Relaxed structures: FePt2Ni

In FePt2Ni, a fraction x of the Ni atoms was replaced by Mn. Every composition used one cell of 12 atoms with 3 of these sites, and the atoms and the lattice relaxed.

FePt2Ni (C2/m), spin-polarized, relaxed in r2SCAN:
{"group": "C2/m", "cell": {"a": 5.452, "b": 5.455, "c": 3.639, "beta": 90.01}, "sites": [["Fe", "2a", 0, 0, 0], ["Ni", "2b", 0, 0.5, 0], ["Pt", "4f", 0.25, 0.25, 0.5]]}

FePt2Ni (C2/m), spin-polarized, relaxed in PBEsol:
{"group": "C2/m", "cell": {"a": 5.392, "b": 5.393, "c": 3.632, "beta": 90.05}, "sites": [["Fe", "2a", 0, 0, 0], ["Ni", "2b", 0, 0.5, 0], ["Pt", "4f", 0.25, 0.25, 0.5]]}

FePt2Ni (C2/m), spin-polarized, relaxed in r2SCAN+rVV10:
{"group": "C2/m", "cell": {"a": 5.433, "b": 5.436, "c": 3.625, "beta": 90.02}, "sites": [["Fe", "2a", 0, 0, 0], ["Ni", "2b", 0, 0.5, 0], ["Pt", "4f", 0.25, 0.25, 0.5]]}

FePt2Ni (C2/m), spin-polarized, relaxed in HSE06:
{"group": "C2/m", "cell": {"a": 5.501, "b": 5.488, "c": 3.651, "beta": 90.1}, "sites": [["Fe", "2a", 0, 0, 0], ["Ni", "2b", 0, 0.5, 0], ["Pt", "4f", 0.25, 0.25, 0.5]]}

Fe3Pt6MnNi2 (C2/m), spin-polarized, not the ground state, relaxed in r2SCAN:
{"group": "C2/m", "cell": {"a": 9.104, "b": 5.543, "c": 6.615, "beta": 94.08}, "sites": [["Fe", "2d", 0, 0.5, 0.5], ["Fe", "4i", 0.1739, 0, 0.1564], ["Mn", "2c", 0, 0, 0.5], ["Ni", "4i", 0.1689, 0.5, 0.17], ["Pt", "4f", 0.25, 0.25, 0.5], ["Pt", "8j", 0.08, 0.252, 0.8344]]}

Fe3Pt6MnNi2 (C2/m), spin-polarized, not the ground state, relaxed in PBEsol:
{"group": "C2/m", "cell": {"a": 9.097, "b": 5.401, "c": 6.533, "beta": 92.44}, "sites": [["Fe", "2d", 0, 0.5, 0.5], ["Fe", "4i", 0.1713, 0, 0.1603], ["Mn", "2c", 0, 0, 0.5], ["Ni", "4i", 0.1685, 0.5, 0.1687], ["Pt", "4f", 0.25, 0.25, 0.5], ["Pt", "8j", 0.0808, 0.2514, 0.8333]]}

Fe3Pt6MnNi2 (C2/m), spin-polarized, not the ground state, relaxed in r2SCAN+rVV10:
{"group": "C2/m", "cell": {"a": 9.07, "b": 5.521, "c": 6.59, "beta": 94.08}, "sites": [["Fe", "2d", 0, 0.5, 0.5], ["Fe", "4i", 0.1737, 0, 0.1566], ["Mn", "2c", 0, 0, 0.5], ["Ni", "4i", 0.1689, 0.5, 0.1697], ["Pt", "4f", 0.25, 0.25, 0.5], ["Pt", "8j", 0.0801, 0.252, 0.8344]]}

Fe3Pt6MnNi2 (C2/m), spin-polarized, not the ground state, relaxed in HSE06:
{"group": "C2/m", "cell": {"a": 9.117, "b": 5.598, "c": 6.688, "beta": 94.51}, "sites": [["Fe", "2d", 0, 0.5, 0.5], ["Fe", "4i", 0.1725, 0, 0.1561], ["Mn", "2c", 0, 0, 0.5], ["Ni", "4i", 0.1695, 0.5, 0.1687], ["Pt", "4f", 0.25, 0.25, 0.5], ["Pt", "8j", 0.0794, 0.2509, 0.8327]]}

Fe3Pt6MnNi2 (C2/m), spin-polarized, not the ground state, relaxed in HSE12s:
{"group": "C2/m", "cell": {"a": 9.123, "b": 5.755, "c": 6.761, "beta": 97.34}, "sites": [["Fe", "2d", 0, 0.5, 0.5], ["Fe", "4i", 0.1697, 0, 0.1627], ["Mn", "2c", 0, 0, 0.5], ["Ni", "4i", 0.1688, 0.5, 0.1684], ["Pt", "4f", 0.25, 0.25, 0.5], ["Pt", "8j", 0.0806, 0.2515, 0.8337]]}

Fe3Pt6Mn2Ni (C2/m), spin-polarized, not the ground state, relaxed in r2SCAN:
{"group": "C2/m", "cell": {"a": 9.139, "b": 5.616, "c": 6.668, "beta": 94.81}, "sites": [["Fe", "2d", 0, 0.5, 0.5], ["Fe", "4i", 0.1609, 0, 0.1754], ["Mn", "4i", 0.1654, 0.5, 0.1597], ["Ni", "2c", 0, 0, 0.5], ["Pt", "4f", 0.25, 0.25, 0.5], ["Pt", "8j", 0.0834, 0.248, 0.8297]]}

Fe3Pt6Mn2Ni (C2/m), spin-polarized, not the ground state, relaxed in PBEsol:
{"group": "C2/m", "cell": {"a": 9.135, "b": 5.41, "c": 6.562, "beta": 92.2}, "sites": [["Fe", "2d", 0, 0.5, 0.5], ["Fe", "4i", 0.162, 0, 0.1728], ["Mn", "4i", 0.1632, 0.5, 0.1657], ["Ni", "2c", 0, 0, 0.5], ["Pt", "4f", 0.25, 0.25, 0.5], ["Pt", "8j", 0.0855, 0.2487, 0.8332]]}

Fe3Pt6Mn2Ni (C2/m), spin-polarized, not the ground state, relaxed in HSE12s:
{"group": "C2/m", "cell": {"a": 9.149, "b": 5.834, "c": 6.77, "beta": 98.18}, "sites": [["Fe", "2d", 0, 0.5, 0.5], ["Fe", "4i", 0.1607, 0, 0.1705], ["Mn", "4i", 0.1594, 0.5, 0.1679], ["Ni", "2c", 0, 0, 0.5], ["Pt", "4f", 0.25, 0.25, 0.5], ["Pt", "8j", 0.0895, 0.2482, 0.833]]}

FePt2Mn (Cmmm), spin-polarized, relaxed in r2SCAN:
{"group": "Cmmm", "cell": {"a": 5.681, "b": 5.686, "c": 3.598}, "sites": [["Fe", "2a", 0, 0, 0], ["Mn", "2b", 0, 0.5, 0], ["Pt", "4f", 0.25, 0.25, 0.5]]}

FePt2Mn (started in Cmmm), spin-polarized, relaxed in PBEsol:
{"group": "C2/m", "cell": {"a": 5.428, "b": 5.42, "c": 3.694, "beta": 90.07}, "sites": [["Fe", "2a", 0, 0, 0], ["Mn", "2b", 0, 0.5, 0], ["Pt", "4f", 0.25, 0.25, 0.5]]}

FePt2Mn (started in Cmmm), spin-polarized, relaxed in HSE06:
{"group": "C2/m", "cell": {"a": 5.85, "b": 5.844, "c": 3.494, "beta": 90.12}, "sites": [["Fe", "2a", 0, 0, 0], ["Mn", "2b", 0, 0.5, 0], ["Pt", "4f", 0.25, 0.25, 0.5]]}

FePt2Mn (started in Cmmm), spin-polarized, relaxed in HSE12s:
{"group": "C2/m", "cell": {"a": 5.888, "b": 5.879, "c": 3.503, "beta": 90.01}, "sites": [["Fe", "2a", 0, 0, 0], ["Mn", "2b", 0, 0.5, 0], ["Pt", "4f", 0.25, 0.25, 0.5]]}
